Relaxed structures: K3VO4

In K3VO4, every K atom was replaced by Na or Cs. Each began in the structure of K3VO4, and the atoms and the lattice relaxed within its symmetry.

K3VO4 (I-42m), unstable to distortion according to a learned potential, relaxed in PBEsol (Quantum ESPRESSO):
{"group": "I-42m", "cell": {"a": 5.548, "c": 10.265}, "sites": [["K", "2b", 0, 0, 0.5], ["K", "4d", 0, 0.5, 0.25], ["O", "8i", 0.1799, 0.1799, 0.9043], ["V", "2a", 0, 0, 0]]}

Na3VO4 (I-42m), relaxed in PBEsol (Quantum ESPRESSO):
{"group": "I-42m", "cell": {"a": 4.987, "c": 9.484}, "sites": [["Na", "2b", 0, 0, 0.5], ["Na", "4d", 0, 0.5, 0.25], ["O", "8i", 0.1993, 0.1993, 0.8961], ["V", "2a", 0, 0, 0]]}

Cs3VO4 (I-42m), unstable to distortion according to a learned potential, relaxed in PBEsol (Quantum ESPRESSO):
{"group": "I-42m", "cell": {"a": 5.996, "c": 11.025}, "sites": [["Cs", "2b", 0, 0, 0.5], ["Cs", "4d", 0, 0.5, 0.25], ["O", "8i", 0.1665, 0.1665, 0.9107], ["V", "2a", 0, 0, 0]]}
